Relaxed structures: ZnS

A uniaxial stress strained ZnS along [11-20]. Positive strain is tensile. The atoms and the rest of the lattice relaxed, so that the only stress is the imposed one.

ZnS (P63mc), -3% uniaxial strain along [11-20], relaxed in r2SCAN (VASP):
{"group": "Cmc2_1", "cell": {"a": 3.694, "b": 6.671, "c": 18.781}, "sites": [["S", "4a", 0, 0.0132, 0.3753], ["S", "4a", 0, 0.3365, 0.5422], ["S", "4a", 0, 0.3373, 0.2088], ["Zn", "4a", 0, 0.0087, 0.4995], ["Zn", "4a", 0, 0.3351, 0.6661], ["Zn", "4a", 0, 0.341, 0.3327]]}

ZnS (P63mc), +1.5% uniaxial strain along [11-20], relaxed in HSE06 (VASP):
{"group": "Cmc2_1", "cell": {"a": 3.887, "b": 6.597, "c": 18.735}, "sites": [["S", "4a", 0, 0.0065, 0.3746], ["S", "4a", 0, 0.3315, 0.7081], ["S", "4a", 0, 0.332, 0.0415], ["Zn", "4a", 0, 0.0038, 0.5001], ["Zn", "4a", 0, 0.3295, 0.8334], ["Zn", "4a", 0, 0.3324, 0.1669]]}

ZnS (P63mc), +1.5% uniaxial strain along [11-20], relaxed in r2SCAN (VASP):
{"group": "Cmc2_1", "cell": {"a": 3.866, "b": 6.555, "c": 18.631}, "sites": [["S", "4a", 0, 0.0045, 0.3746], ["S", "4a", 0, 0.3322, 0.0416], ["S", "4a", 0, 0.3324, 0.7081], ["Zn", "4a", 0, 0.0037, 0.5001], ["Zn", "4a", 0, 0.3314, 0.1669], ["Zn", "4a", 0, 0.332, 0.8333]]}

ZnS (P63mc), +3% uniaxial strain along [11-20], relaxed in HSE06 (VASP):
{"group": "Cmc2_1", "cell": {"a": 3.944, "b": 6.558, "c": 18.686}, "sites": [["S", "4a", 0, 0.0136, 0.3744], ["S", "4a", 0, 0.3295, 0.7079], ["S", "4a", 0, 0.3298, 0.0413], ["Zn", "4a", 0, 0.0086, 0.5003], ["Zn", "4a", 0, 0.325, 0.8336], ["Zn", "4a", 0, 0.3317, 0.1671]]}

ZnS (P63mc), +3% uniaxial strain along [11-20], relaxed in r2SCAN (VASP):
{"group": "Cmc2_1", "cell": {"a": 3.923, "b": 6.512, "c": 18.584}, "sites": [["S", "4a", 0, 0.0171, 0.3744], ["S", "4a", 0, 0.3288, 0.7079], ["S", "4a", 0, 0.3294, 0.0414], ["Zn", "4a", 0, 0.0093, 0.5003], ["Zn", "4a", 0, 0.3214, 0.8335], ["Zn", "4a", 0, 0.3319, 0.1671]]}

ZnS (P63mc), +3% uniaxial strain along [11-20], other dimensions held, relaxed in HSE06 (VASP):
{"group": "Cmc2_1", "cell": {"a": 3.944, "b": 6.632, "c": 18.779}, "sites": [["S", "4a", 0, 0.0112, 0.3744], ["S", "4a", 0, 0.3286, 0.7079], ["S", "4a", 0, 0.3309, 0.0413], ["Zn", "4a", 0, 0.0061, 0.5003], ["Zn", "4a", 0, 0.3256, 0.8336], ["Zn", "4a", 0, 0.3344, 0.1671]]}

ZnS (P63mc), +3% uniaxial strain along [11-20], other dimensions held, relaxed in r2SCAN (VASP):
{"group": "Cmc2_1", "cell": {"a": 3.923, "b": 6.597, "c": 18.679}, "sites": [["S", "4a", 0, 0.0123, 0.3744], ["S", "4a", 0, 0.3287, 0.7078], ["S", "4a", 0, 0.3305, 0.0413], ["Zn", "4a", 0, 0.0065, 0.5003], ["Zn", "4a", 0, 0.3244, 0.8336], ["Zn", "4a", 0, 0.3341, 0.1671]]}
